Relaxed structures: PtNi2Cu3Al6

In PtNi2Cu3Al6, one Ni atom in 8 (site 1 of 2) was replaced by Co, Pd or Ag. All runs used one cell of 48 atoms, in which the atoms and the lattice relaxed.

PtNi2Cu3Al6 (P4mm), relaxed in r2SCAN:
{"group": "P4mm", "cell": {"a": 2.924, "c": 17.897}, "sites": [["Al", "1a", 0, 0, 0.0714], ["Al", "1a", 0, 0, 0.2557], ["Al", "1a", 0, 0, 0.4255], ["Al", "1a", 0, 0, 0.5945], ["Al", "1a", 0, 0, 0.7491], ["Al", "1a", 0, 0, 0.9039], ["Cu", "1b", 0.5, 0.5, 0.3426], ["Cu", "1b", 0.5, 0.5, 0.5082], ["Cu", "1b", 0.5, 0.5, 0.9869], ["Ni", "1b", 0.5, 0.5, 0.6701], ["Ni", "1b", 0.5, 0.5, 0.828], ["Pt", "1b", 0.5, 0.5, 0.1641]]}

PtNi2Cu3Al6 (P4mm), relaxed in PBEsol:
{"group": "P4mm", "cell": {"a": 2.921, "c": 17.885}, "sites": [["Al", "1a", 0, 0, 0.0714], ["Al", "1a", 0, 0, 0.2557], ["Al", "1a", 0, 0, 0.4254], ["Al", "1a", 0, 0, 0.5945], ["Al", "1a", 0, 0, 0.7491], ["Al", "1a", 0, 0, 0.9039], ["Cu", "1b", 0.5, 0.5, 0.3424], ["Cu", "1b", 0.5, 0.5, 0.5083], ["Cu", "1b", 0.5, 0.5, 0.987], ["Ni", "1b", 0.5, 0.5, 0.6701], ["Ni", "1b", 0.5, 0.5, 0.828], ["Pt", "1b", 0.5, 0.5, 0.1641]]}

PtNi2Cu3Al6 (P4mm), relaxed in r2SCAN+rVV10:
{"group": "P4mm", "cell": {"a": 2.917, "c": 17.863}, "sites": [["Al", "1a", 0, 0, 0.0712], ["Al", "1a", 0, 0, 0.2559], ["Al", "1a", 0, 0, 0.4255], ["Al", "1a", 0, 0, 0.5944], ["Al", "1a", 0, 0, 0.7491], ["Al", "1a", 0, 0, 0.904], ["Cu", "1b", 0.5, 0.5, 0.3426], ["Cu", "1b", 0.5, 0.5, 0.5082], ["Cu", "1b", 0.5, 0.5, 0.9869], ["Ni", "1b", 0.5, 0.5, 0.6701], ["Ni", "1b", 0.5, 0.5, 0.828], ["Pt", "1b", 0.5, 0.5, 0.1641]]}

Co substituting for Ni (site 1 of 2) in PtNi2Cu3Al6 (P4mm), 1 in 8, relaxed in r2SCAN:
{"group": "I4mm", "cell": {"a": 5.815, "c": 36.258}, "sites": [["Al", "8c", 0.2488, 0.2488, 0.1256], ["Al", "8c", 0.2491, 0.2491, 0.0492], ["Al", "8c", 0.2493, 0.2493, 0.3712], ["Al", "8c", 0.2495, 0.2495, 0.965], ["Al", "8c", 0.2497, 0.2497, 0.7865], ["Al", "8c", 0.2498, 0.2498, 0.7025], ["Co", "2a", 0, 0, 0.0865], ["Cu", "2a", 0, 0, 0.0085], ["Cu", "2a", 0, 0, 0.245], ["Cu", "2a", 0, 0, 0.3281], ["Cu", "2a", 0, 0, 0.5083], ["Cu", "2a", 0, 0, 0.7448], ["Cu", "2a", 0, 0, 0.8284], ["Cu", "4b", 0, 0.5, 0.0069], ["Cu", "4b", 0, 0.5, 0.2457], ["Cu", "4b", 0, 0.5, 0.3272], ["Ni", "2a", 0, 0, 0.1645], ["Ni", "2a", 0, 0, 0.5866], ["Ni", "2a", 0, 0, 0.6643], ["Ni", "4b", 0, 0.5, 0.0866], ["Ni", "4b", 0, 0.5, 0.1655], ["Pt", "2a", 0, 0, 0.4124], ["Pt", "2a", 0, 0, 0.9114], ["Pt", "4b", 0, 0.5, 0.4237]]}

Co substituting for Ni (site 1 of 2) in PtNi2Cu3Al6 (P4mm), 1 in 8, relaxed in PBEsol:
{"group": "I4mm", "cell": {"a": 5.81, "c": 36.193}, "sites": [["Al", "8c", 0.2485, 0.2485, 0.3714], ["Al", "8c", 0.2486, 0.2486, 0.1255], ["Al", "8c", 0.249, 0.249, 0.9648], ["Al", "8c", 0.2492, 0.2492, 0.049], ["Al", "8c", 0.2493, 0.2493, 0.7867], ["Al", "8c", 0.25, 0.25, 0.2025], ["Co", "2a", 0, 0, 0.0863], ["Cu", "2a", 0, 0, 0.0083], ["Cu", "2a", 0, 0, 0.2453], ["Cu", "2a", 0, 0, 0.3282], ["Cu", "2a", 0, 0, 0.5079], ["Cu", "2a", 0, 0, 0.7447], ["Cu", "2a", 0, 0, 0.8289], ["Cu", "4b", 0, 0.5, 0.0066], ["Cu", "4b", 0, 0.5, 0.2458], ["Cu", "4b", 0, 0.5, 0.3275], ["Ni", "2a", 0, 0, 0.1645], ["Ni", "2a", 0, 0, 0.5866], ["Ni", "2a", 0, 0, 0.6643], ["Ni", "4b", 0, 0.5, 0.0865], ["Ni", "4b", 0, 0.5, 0.1655], ["Pt", "2a", 0, 0, 0.4138], ["Pt", "2a", 0, 0, 0.9119], ["Pt", "4b", 0, 0.5, 0.4229]]}

Co substituting for Ni (site 1 of 2) in PtNi2Cu3Al6 (P4mm), 1 in 8, relaxed in r2SCAN+rVV10:
{"group": "I4mm", "cell": {"a": 5.801, "c": 36.158}, "sites": [["Al", "8c", 0.2488, 0.2488, 0.1255], ["Al", "8c", 0.2491, 0.2491, 0.3712], ["Al", "8c", 0.2492, 0.2492, 0.0491], ["Al", "8c", 0.2494, 0.2494, 0.9649], ["Al", "8c", 0.2496, 0.2496, 0.7866], ["Al", "8c", 0.2499, 0.2499, 0.7026], ["Co", "2a", 0, 0, 0.0864], ["Cu", "2a", 0, 0, 0.0084], ["Cu", "2a", 0, 0, 0.2452], ["Cu", "2a", 0, 0, 0.3281], ["Cu", "2a", 0, 0, 0.5082], ["Cu", "2a", 0, 0, 0.7449], ["Cu", "2a", 0, 0, 0.8286], ["Cu", "4b", 0, 0.5, 0.0068], ["Cu", "4b", 0, 0.5, 0.2457], ["Cu", "4b", 0, 0.5, 0.3273], ["Ni", "2a", 0, 0, 0.1645], ["Ni", "2a", 0, 0, 0.5866], ["Ni", "2a", 0, 0, 0.6643], ["Ni", "4b", 0, 0.5, 0.0865], ["Ni", "4b", 0, 0.5, 0.1655], ["Pt", "2a", 0, 0, 0.4131], ["Pt", "2a", 0, 0, 0.9119], ["Pt", "4b", 0, 0.5, 0.4231]]}

Pd substituting for Ni (site 1 of 2) in PtNi2Cu3Al6 (P4mm), 1 in 8, relaxed in r2SCAN:
{"group": "I4mm", "cell": {"a": 5.875, "c": 35.81}, "sites": [["Al", "8c", 0.241, 0.241, 0.5468], ["Al", "8c", 0.243, 0.243, 0.3722], ["Al", "8c", 0.2433, 0.2433, 0.9634], ["Al", "8c", 0.245, 0.245, 0.6266], ["Al", "8c", 0.2461, 0.2461, 0.7876], ["Al", "8c", 0.2475, 0.2475, 0.2035], ["Cu", "2a", 0, 0, 0.0071], ["Cu", "2a", 0, 0, 0.248], ["Cu", "2a", 0, 0, 0.327], ["Cu", "2a", 0, 0, 0.5027], ["Cu", "2a", 0, 0, 0.7448], ["Cu", "2a", 0, 0, 0.8308], ["Cu", "4b", 0, 0.5, 0.0057], ["Cu", "4b", 0, 0.5, 0.2465], ["Cu", "4b", 0, 0.5, 0.3288], ["Ni", "2a", 0, 0, 0.1651], ["Ni", "2a", 0, 0, 0.5872], ["Ni", "2a", 0, 0, 0.6671], ["Ni", "4b", 0, 0.5, 0.0859], ["Ni", "4b", 0, 0.5, 0.1658], ["Pd", "2a", 0, 0, 0.0851], ["Pt", "2a", 0, 0, 0.4214], ["Pt", "2a", 0, 0, 0.9122], ["Pt", "4b", 0, 0.5, 0.418]]}

Pd substituting for Ni (site 1 of 2) in PtNi2Cu3Al6 (P4mm), 1 in 8, relaxed in PBEsol:
{"group": "I4mm", "cell": {"a": 5.868, "c": 35.78}, "sites": [["Al", "8c", 0.2407, 0.2407, 0.5468], ["Al", "8c", 0.2421, 0.2421, 0.3722], ["Al", "8c", 0.2425, 0.2425, 0.9634], ["Al", "8c", 0.2451, 0.2451, 0.6266], ["Al", "8c", 0.2453, 0.2453, 0.7876], ["Al", "8c", 0.247, 0.247, 0.2035], ["Cu", "2a", 0, 0, 0.0073], ["Cu", "2a", 0, 0, 0.2483], ["Cu", "2a", 0, 0, 0.3268], ["Cu", "2a", 0, 0, 0.5024], ["Cu", "2a", 0, 0, 0.7444], ["Cu", "2a", 0, 0, 0.8312], ["Cu", "4b", 0, 0.5, 0.0057], ["Cu", "4b", 0, 0.5, 0.2464], ["Cu", "4b", 0, 0.5, 0.3288], ["Ni", "2a", 0, 0, 0.1649], ["Ni", "2a", 0, 0, 0.5874], ["Ni", "2a", 0, 0, 0.6672], ["Ni", "4b", 0, 0.5, 0.0859], ["Ni", "4b", 0, 0.5, 0.1658], ["Pd", "2a", 0, 0, 0.085], ["Pt", "2a", 0, 0, 0.4221], ["Pt", "2a", 0, 0, 0.9119], ["Pt", "4b", 0, 0.5, 0.4179]]}

Pd substituting for Ni (site 1 of 2) in PtNi2Cu3Al6 (P4mm), 1 in 8, relaxed in r2SCAN+rVV10:
{"group": "I4mm", "cell": {"a": 5.862, "c": 35.712}, "sites": [["Al", "8c", 0.241, 0.241, 0.5467], ["Al", "8c", 0.2431, 0.2431, 0.3721], ["Al", "8c", 0.2432, 0.2432, 0.9634], ["Al", "8c", 0.245, 0.245, 0.6266], ["Al", "8c", 0.2461, 0.2461, 0.7877], ["Al", "8c", 0.2474, 0.2474, 0.2036], ["Cu", "2a", 0, 0, 0.0071], ["Cu", "2a", 0, 0, 0.248], ["Cu", "2a", 0, 0, 0.327], ["Cu", "2a", 0, 0, 0.5026], ["Cu", "2a", 0, 0, 0.7449], ["Cu", "2a", 0, 0, 0.8308], ["Cu", "4b", 0, 0.5, 0.0057], ["Cu", "4b", 0, 0.5, 0.2465], ["Cu", "4b", 0, 0.5, 0.3288], ["Ni", "2a", 0, 0, 0.1652], ["Ni", "2a", 0, 0, 0.5872], ["Ni", "2a", 0, 0, 0.6672], ["Ni", "4b", 0, 0.5, 0.0859], ["Ni", "4b", 0, 0.5, 0.1658], ["Pd", "2a", 0, 0, 0.0851], ["Pt", "2a", 0, 0, 0.4214], ["Pt", "2a", 0, 0, 0.9124], ["Pt", "4b", 0, 0.5, 0.4179]]}

Ag substituting for Ni (site 1 of 2) in PtNi2Cu3Al6 (P4mm), 1 in 8, relaxed in r2SCAN:
{"group": "I4mm", "cell": {"a": 5.886, "c": 35.903}, "sites": [["Ag", "2a", 0, 0, 0.0863], ["Al", "8c", 0.2396, 0.2396, 0.5463], ["Al", "8c", 0.2403, 0.2403, 0.6274], ["Al", "8c", 0.2477, 0.2477, 0.2039], ["Al", "8c", 0.248, 0.248, 0.9632], ["Al", "8c", 0.2485, 0.2485, 0.3715], ["Al", "8c", 0.2489, 0.2489, 0.7875], ["Cu", "2a", 0, 0, 0.0056], ["Cu", "2a", 0, 0, 0.2473], ["Cu", "2a", 0, 0, 0.3274], ["Cu", "2a", 0, 0, 0.5028], ["Cu", "2a", 0, 0, 0.7463], ["Cu", "2a", 0, 0, 0.8284], ["Cu", "4b", 0, 0.5, 0.0063], ["Cu", "4b", 0, 0.5, 0.2464], ["Cu", "4b", 0, 0.5, 0.3289], ["Ni", "2a", 0, 0, 0.1661], ["Ni", "2a", 0, 0, 0.5865], ["Ni", "2a", 0, 0, 0.6688], ["Ni", "4b", 0, 0.5, 0.086], ["Ni", "4b", 0, 0.5, 0.1655], ["Pt", "2a", 0, 0, 0.4225], ["Pt", "2a", 0, 0, 0.9211], ["Pt", "4b", 0, 0.5, 0.4123]]}

Ag substituting for Ni (site 1 of 2) in PtNi2Cu3Al6 (P4mm), 1 in 8, relaxed in PBEsol:
{"group": "I4mm", "cell": {"a": 5.88, "c": 35.811}, "sites": [["Ag", "2a", 0, 0, 0.0854], ["Al", "8c", 0.2371, 0.2371, 0.546], ["Al", "8c", 0.2413, 0.2413, 0.6274], ["Al", "8c", 0.2422, 0.2422, 0.372], ["Al", "8c", 0.2423, 0.2423, 0.9628], ["Al", "8c", 0.2451, 0.2451, 0.7879], ["Al", "8c", 0.2463, 0.2463, 0.204], ["Cu", "2a", 0, 0, 0.0068], ["Cu", "2a", 0, 0, 0.2487], ["Cu", "2a", 0, 0, 0.3266], ["Cu", "2a", 0, 0, 0.5011], ["Cu", "2a", 0, 0, 0.7448], ["Cu", "2a", 0, 0, 0.8313], ["Cu", "4b", 0, 0.5, 0.0054], ["Cu", "4b", 0, 0.5, 0.2468], ["Cu", "4b", 0, 0.5, 0.329], ["Ni", "2a", 0, 0, 0.165], ["Ni", "2a", 0, 0, 0.5875], ["Ni", "2a", 0, 0, 0.6686], ["Ni", "4b", 0, 0.5, 0.0857], ["Ni", "4b", 0, 0.5, 0.1661], ["Pt", "2a", 0, 0, 0.4223], ["Pt", "2a", 0, 0, 0.9126], ["Pt", "4b", 0, 0.5, 0.4166]]}

Ag substituting for Ni (site 1 of 2) in PtNi2Cu3Al6 (P4mm), 1 in 8, relaxed in r2SCAN+rVV10:
{"group": "I4mm", "cell": {"a": 5.873, "c": 35.784}, "sites": [["Ag", "2a", 0, 0, 0.0862], ["Al", "8c", 0.2395, 0.2395, 0.5461], ["Al", "8c", 0.2403, 0.2403, 0.6274], ["Al", "8c", 0.2473, 0.2473, 0.9631], ["Al", "8c", 0.2475, 0.2475, 0.204], ["Al", "8c", 0.2477, 0.2477, 0.3716], ["Al", "8c", 0.2484, 0.2484, 0.7877], ["Cu", "2a", 0, 0, 0.0056], ["Cu", "2a", 0, 0, 0.2475], ["Cu", "2a", 0, 0, 0.3274], ["Cu", "2a", 0, 0, 0.5025], ["Cu", "2a", 0, 0, 0.7462], ["Cu", "2a", 0, 0, 0.8289], ["Cu", "4b", 0, 0.5, 0.0061], ["Cu", "4b", 0, 0.5, 0.2466], ["Cu", "4b", 0, 0.5, 0.329], ["Ni", "2a", 0, 0, 0.1659], ["Ni", "2a", 0, 0, 0.5865], ["Ni", "2a", 0, 0, 0.6688], ["Ni", "4b", 0, 0.5, 0.0859], ["Ni", "4b", 0, 0.5, 0.1656], ["Pt", "2a", 0, 0, 0.4222], ["Pt", "2a", 0, 0, 0.9198], ["Pt", "4b", 0, 0.5, 0.4131]]}
